Relaxed structures: Ga5Al3N6As2

One point defect at a time was put into Ga5Al3N6As2: N vacancy (site 3 of 6); As-on-Ga antisite (site 5 of 5); As vacancy (next to 4 Ga). The perfect cell has 48 atoms. Its lattice was held, and the atoms relaxed.

Ga5Al3N6As2 (P3m1), relaxed in r2SCAN:
{"group": "P3m1", "cell": {"a": 3.338, "c": 22.328}, "sites": [["Al", "1a", 0, 0, 0.1119], ["Al", "1b", "1/3", "2/3", 0.2781], ["Al", "1b", "1/3", "2/3", 0.4982], ["As", "1a", 0, 0, 0.7773], ["As", "1b", "1/3", "2/3", 0.1683], ["Ga", "1a", 0, 0, 0.388], ["Ga", "1a", 0, 0, 0.609], ["Ga", "1a", 0, 0, 0.8874], ["Ga", "1b", "1/3", "2/3", 0.001], ["Ga", "1b", "1/3", "2/3", 0.7218], ["N", "1a", 0, 0, 0.0277], ["N", "1a", 0, 0, 0.2995], ["N", "1a", 0, 0, 0.5208], ["N", "1b", "1/3", "2/3", 0.4132], ["N", "1b", "1/3", "2/3", 0.6345], ["N", "1b", "1/3", "2/3", 0.9132]]}

Ga5Al3N6As2 (P3m1), relaxed in PBEsol:
{"group": "P3m1", "cell": {"a": 3.306, "c": 22.646}, "sites": [["Al", "1a", 0, 0, 0.8891], ["Al", "1b", "1/3", "2/3", 0.5021], ["Al", "1b", "1/3", "2/3", 0.7207], ["As", "1a", 0, 0, 0.2219], ["As", "1b", "1/3", "2/3", 0.8301], ["Ga", "1a", 0, 0, 0.112], ["Ga", "1a", 0, 0, 0.3923], ["Ga", "1a", 0, 0, 0.6118], ["Ga", "1b", "1/3", "2/3", 0.2804], ["Ga", "1b", "1/3", "2/3", 0.9991], ["N", "1a", 0, 0, 0.4796], ["N", "1a", 0, 0, 0.6995], ["N", "1a", 0, 0, 0.9721], ["N", "1b", "1/3", "2/3", 0.0861], ["N", "1b", "1/3", "2/3", 0.3666], ["N", "1b", "1/3", "2/3", 0.5866]]}

Ga5Al3N6As2 (P3m1), relaxed in r2SCAN+SOC:
{"group": "P3m1", "cell": {"a": 3.338, "c": 22.329}, "sites": [["Al", "1a", 0, 0, 0.8881], ["Al", "1b", "1/3", "2/3", 0.5018], ["Al", "1b", "1/3", "2/3", 0.7219], ["As", "1a", 0, 0, 0.2227], ["As", "1b", "1/3", "2/3", 0.8317], ["Ga", "1a", 0, 0, 0.1126], ["Ga", "1a", 0, 0, 0.391], ["Ga", "1a", 0, 0, 0.612], ["Ga", "1b", "1/3", "2/3", 0.2782], ["Ga", "1b", "1/3", "2/3", 0.999], ["N", "1a", 0, 0, 0.4792], ["N", "1a", 0, 0, 0.7005], ["N", "1a", 0, 0, 0.9723], ["N", "1b", "1/3", "2/3", 0.0868], ["N", "1b", "1/3", "2/3", 0.3655], ["N", "1b", "1/3", "2/3", 0.5868]]}

A neutral N vacancy (site 3 of 6) in Ga5Al3N6As2 (P3m1), 48-atom cell, relaxed in r2SCAN:
{"group": "P31m", "cell": {"a": 5.781, "c": 22.328}, "sites": [["Al", "1a", 0, 0, 0.4969], ["Al", "1a", 0, 0, 0.7182], ["Al", "2b", "1/3", "2/3", 0.4978], ["Al", "2b", "1/3", "2/3", 0.7179], ["Al", "3c", 0, 0.3337, 0.8885], ["As", "1a", 0, 0, 0.8302], ["As", "2b", "1/3", "2/3", 0.83], ["As", "3c", 0, 0.2803, 0.2274], ["Ga", "1a", 0, 0, 0.0007], ["Ga", "1a", 0, 0, 0.33], ["Ga", "2b", "1/3", "2/3", 0.0011], ["Ga", "2b", "1/3", "2/3", 0.2765], ["Ga", "3c", 0, 0.3324, 0.1164], ["Ga", "3c", 0, 0.3329, 0.6078], ["Ga", "3c", 0, 0.3503, 0.3861], ["N", "1a", 0, 0, 0.0872], ["N", "1a", 0, 0, 0.5837], ["N", "2b", "1/3", "2/3", 0.0884], ["N", "2b", "1/3", "2/3", 0.3626], ["N", "2b", "1/3", "2/3", 0.5842], ["N", "3c", 0, 0.3331, 0.6977], ["N", "3c", 0, 0.3336, 0.9724], ["N", "3c", 0, 0.3347, 0.4767]]}

A neutral N vacancy (site 3 of 6) in Ga5Al3N6As2 (P3m1), 48-atom cell, relaxed in PBEsol:
{"group": "P31m", "cell": {"a": 5.727, "c": 22.646}, "sites": [["Al", "1a", 0, 0, 0.4976], ["Al", "1a", 0, 0, 0.7174], ["Al", "2b", "1/3", "2/3", 0.499], ["Al", "2b", "1/3", "2/3", 0.7171], ["Al", "3c", 0, 0.3331, 0.8889], ["As", "1a", 0, 0, 0.8287], ["As", "2b", "1/3", "2/3", 0.8287], ["As", "3c", 0, 0.277, 0.2257], ["Ga", "1a", 0, 0, 0.001], ["Ga", "1a", 0, 0, 0.328], ["Ga", "2b", "1/3", "2/3", 0.0005], ["Ga", "2b", "1/3", "2/3", 0.2789], ["Ga", "3c", 0, 0.3326, 0.6082], ["Ga", "3c", 0, 0.3353, 0.1152], ["Ga", "3c", 0, 0.3442, 0.3885], ["N", "1a", 0, 0, 0.0868], ["N", "1a", 0, 0, 0.5839], ["N", "2b", "1/3", "2/3", 0.0863], ["N", "2b", "1/3", "2/3", 0.3643], ["N", "2b", "1/3", "2/3", 0.5847], ["N", "3c", 0, 0.3328, 0.9717], ["N", "3c", 0, 0.333, 0.6974], ["N", "3c", 0, 0.3351, 0.4779]]}

A neutral N vacancy (site 3 of 6) in Ga5Al3N6As2 (P3m1), 48-atom cell, relaxed in r2SCAN+SOC:
{"group": "P31m", "cell": {"a": 5.781, "c": 22.329}, "sites": [["Al", "1a", 0, 0, 0.497], ["Al", "1a", 0, 0, 0.7183], ["Al", "2b", "1/3", "2/3", 0.4978], ["Al", "2b", "1/3", "2/3", 0.718], ["Al", "3c", 0, 0.3337, 0.8884], ["As", "1a", 0, 0, 0.8303], ["As", "2b", "1/3", "2/3", 0.83], ["As", "3c", 0, 0.2804, 0.2273], ["Ga", "1a", 0, 0, 0.0006], ["Ga", "1a", 0, 0, 0.3301], ["Ga", "2b", "1/3", "2/3", 0.0011], ["Ga", "2b", "1/3", "2/3", 0.2765], ["Ga", "3c", 0, 0.3324, 0.1163], ["Ga", "3c", 0, 0.3329, 0.6079], ["Ga", "3c", 0, 0.3505, 0.3861], ["N", "1a", 0, 0, 0.0871], ["N", "1a", 0, 0, 0.5837], ["N", "2b", "1/3", "2/3", 0.0883], ["N", "2b", "1/3", "2/3", 0.3626], ["N", "2b", "1/3", "2/3", 0.5843], ["N", "3c", 0, 0.3331, 0.6978], ["N", "3c", 0, 0.3337, 0.9723], ["N", "3c", 0, 0.3347, 0.4767]]}

A neutral As-on-Ga antisite (site 5 of 5) in Ga5Al3N6As2 (P3m1), 48-atom cell, relaxed in r2SCAN:
{"group": "P31m", "cell": {"a": 5.781, "c": 22.328}, "sites": [["Al", "1a", 0, 0, 0.503], ["Al", "1a", 0, 0, 0.7147], ["Al", "2b", "1/3", "2/3", 0.5012], ["Al", "2b", "1/3", "2/3", 0.72], ["Al", "3c", 0, 0.3169, 0.8891], ["As", "1a", 0, 0, 0.8211], ["As", "1a", 0, 0, 0.9796], ["As", "2b", "1/3", "2/3", 0.8303], ["As", "3c", 0, 0.3416, 0.2259], ["Ga", "1a", 0, 0, 0.2789], ["Ga", "2b", "1/3", "2/3", 0.0012], ["Ga", "2b", "1/3", "2/3", 0.2839], ["Ga", "3c", 0, 0.3281, 0.1129], ["Ga", "3c", 0, 0.3305, 0.3931], ["Ga", "3c", 0, 0.3372, 0.6103], ["N", "1a", 0, 0, 0.1081], ["N", "1a", 0, 0, 0.3665], ["N", "1a", 0, 0, 0.5875], ["N", "2b", "1/3", "2/3", 0.0896], ["N", "2b", "1/3", "2/3", 0.3703], ["N", "2b", "1/3", "2/3", 0.5852], ["N", "3c", 0, 0.3312, 0.4803], ["N", "3c", 0, 0.3377, 0.6975], ["N", "3c", 0, 0.3903, 0.9694]]}

A neutral As-on-Ga antisite (site 5 of 5) in Ga5Al3N6As2 (P3m1), 48-atom cell, relaxed in PBEsol:
{"group": "P31m", "cell": {"a": 5.727, "c": 22.646}, "sites": [["Al", "1a", 0, 0, 0.5033], ["Al", "1a", 0, 0, 0.7151], ["Al", "2b", "1/3", "2/3", 0.5016], ["Al", "2b", "1/3", "2/3", 0.7203], ["Al", "3c", 0, 0.3149, 0.8897], ["As", "1a", 0, 0, 0.8204], ["As", "1a", 0, 0, 0.98], ["As", "2b", "1/3", "2/3", 0.8301], ["As", "3c", 0, 0.3416, 0.225], ["Ga", "1a", 0, 0, 0.2799], ["Ga", "2b", "1/3", "2/3", 0.0016], ["Ga", "2b", "1/3", "2/3", 0.2847], ["Ga", "3c", 0, 0.3294, 0.1127], ["Ga", "3c", 0, 0.3306, 0.3936], ["Ga", "3c", 0, 0.3371, 0.6107], ["N", "1a", 0, 0, 0.1059], ["N", "1a", 0, 0, 0.3664], ["N", "1a", 0, 0, 0.5872], ["N", "2b", "1/3", "2/3", 0.0891], ["N", "2b", "1/3", "2/3", 0.3699], ["N", "2b", "1/3", "2/3", 0.5851], ["N", "3c", 0, 0.3315, 0.48], ["N", "3c", 0, 0.3377, 0.6972], ["N", "3c", 0, 0.3895, 0.9695]]}

A neutral As-on-Ga antisite (site 5 of 5) in Ga5Al3N6As2 (P3m1), 48-atom cell, relaxed in r2SCAN+SOC:
{"group": "P31m", "cell": {"a": 5.781, "c": 22.329}, "sites": [["Al", "1a", 0, 0, 0.503], ["Al", "1a", 0, 0, 0.7147], ["Al", "2b", "1/3", "2/3", 0.5012], ["Al", "2b", "1/3", "2/3", 0.72], ["Al", "3c", 0, 0.3169, 0.8891], ["As", "1a", 0, 0, 0.8211], ["As", "1a", 0, 0, 0.9796], ["As", "2b", "1/3", "2/3", 0.8303], ["As", "3c", 0, 0.3415, 0.2259], ["Ga", "1a", 0, 0, 0.2789], ["Ga", "2b", "1/3", "2/3", 0.0013], ["Ga", "2b", "1/3", "2/3", 0.2838], ["Ga", "3c", 0, 0.328, 0.113], ["Ga", "3c", 0, 0.3305, 0.393], ["Ga", "3c", 0, 0.3372, 0.6102], ["N", "1a", 0, 0, 0.108], ["N", "1a", 0, 0, 0.3665], ["N", "1a", 0, 0, 0.5875], ["N", "2b", "1/3", "2/3", 0.0897], ["N", "2b", "1/3", "2/3", 0.3702], ["N", "2b", "1/3", "2/3", 0.5852], ["N", "3c", 0, 0.3313, 0.4803], ["N", "3c", 0, 0.3377, 0.6975], ["N", "3c", 0, 0.3903, 0.9694]]}

A neutral As vacancy (next to 4 Ga) in Ga5Al3N6As2 (P3m1), 48-atom cell, relaxed in r2SCAN:
{"group": "P31m", "cell": {"a": 5.781, "c": 22.328}, "sites": [["Al", "1a", 0, 0, 0.8907], ["Al", "2b", "1/3", "2/3", 0.89], ["Al", "3c", 0, 0.6649, 0.4989], ["Al", "3c", 0, 0.667, 0.7191], ["As", "2b", "1/3", "2/3", 0.2269], ["As", "3c", 0, 0.6674, 0.8309], ["Ga", "1a", 0, 0, 0.132], ["Ga", "1a", 0, 0, 0.3916], ["Ga", "1a", 0, 0, 0.6087], ["Ga", "2b", "1/3", "2/3", 0.1148], ["Ga", "2b", "1/3", "2/3", 0.3871], ["Ga", "2b", "1/3", "2/3", 0.6093], ["Ga", "3c", 0, 0.6668, 0.0039], ["Ga", "3c", 0, 0.7372, 0.2743], ["N", "1a", 0, 0, 0.4799], ["N", "1a", 0, 0, 0.6986], ["N", "1a", 0, 0, 0.9736], ["N", "2b", "1/3", "2/3", 0.4776], ["N", "2b", "1/3", "2/3", 0.6989], ["N", "2b", "1/3", "2/3", 0.9727], ["N", "3c", 0, 0.6559, 0.089], ["N", "3c", 0, 0.6658, 0.5853], ["N", "3c", 0, 0.6702, 0.3648]]}

A neutral As vacancy (next to 4 Ga) in Ga5Al3N6As2 (P3m1), 48-atom cell, relaxed in PBEsol:
{"group": "P31m", "cell": {"a": 5.727, "c": 22.646}, "sites": [["Al", "1a", 0, 0, 0.892], ["Al", "2b", "1/3", "2/3", 0.8916], ["Al", "3c", 0, 0.6649, 0.4988], ["Al", "3c", 0, 0.6669, 0.7188], ["As", "2b", "1/3", "2/3", 0.2259], ["As", "3c", 0, 0.6673, 0.8305], ["Ga", "1a", 0, 0, 0.1321], ["Ga", "1a", 0, 0, 0.3917], ["Ga", "1a", 0, 0, 0.6087], ["Ga", "2b", "1/3", "2/3", 0.1147], ["Ga", "2b", "1/3", "2/3", 0.3872], ["Ga", "2b", "1/3", "2/3", 0.6092], ["Ga", "3c", 0, 0.6672, 0.0046], ["Ga", "3c", 0, 0.7377, 0.275], ["N", "1a", 0, 0, 0.4792], ["N", "1a", 0, 0, 0.6981], ["N", "1a", 0, 0, 0.9742], ["N", "2b", "1/3", "2/3", 0.4769], ["N", "2b", "1/3", "2/3", 0.6984], ["N", "2b", "1/3", "2/3", 0.9736], ["N", "3c", 0, 0.6595, 0.0891], ["N", "3c", 0, 0.6659, 0.5847], ["N", "3c", 0, 0.67, 0.3643]]}

A neutral As vacancy (next to 4 Ga) in Ga5Al3N6As2 (P3m1), 48-atom cell, relaxed in r2SCAN+SOC:
{"group": "P31m", "cell": {"a": 5.781, "c": 22.329}, "sites": [["Al", "1a", 0, 0, 0.8906], ["Al", "2b", "1/3", "2/3", 0.89], ["Al", "3c", 0, 0.6649, 0.4989], ["Al", "3c", 0, 0.667, 0.7192], ["As", "2b", "1/3", "2/3", 0.2269], ["As", "3c", 0, 0.6674, 0.8309], ["Ga", "1a", 0, 0, 0.132], ["Ga", "1a", 0, 0, 0.3916], ["Ga", "1a", 0, 0, 0.6088], ["Ga", "2b", "1/3", "2/3", 0.1148], ["Ga", "2b", "1/3", "2/3", 0.387], ["Ga", "2b", "1/3", "2/3", 0.6093], ["Ga", "3c", 0, 0.6669, 0.0039], ["Ga", "3c", 0, 0.7372, 0.2743], ["N", "1a", 0, 0, 0.4798], ["N", "1a", 0, 0, 0.6986], ["N", "1a", 0, 0, 0.9736], ["N", "2b", "1/3", "2/3", 0.4775], ["N", "2b", "1/3", "2/3", 0.699], ["N", "2b", "1/3", "2/3", 0.9727], ["N", "3c", 0, 0.656, 0.089], ["N", "3c", 0, 0.6658, 0.5853], ["N", "3c", 0, 0.6702, 0.3648]]}
